Relaxed structures: V4Zn5

In V4Zn5, every Zn atom was replaced by Ag or Au. Each began in the structure of V4Zn5, and the atoms and the lattice relaxed within its symmetry.

V4Ag5 (I4/mmm), held on the lattice of V4Zn5, relaxed in PBEsol (Quantum ESPRESSO):
{"group": "I4/mmm", "cell": {"a": 8.706, "c": 3.16}, "sites": [["Ag", "2a", 0, 0, 0], ["Ag", "8h", 0.1673, 0.1673, 0.5], ["V", "8i", 0, 0.3531, 0]]}
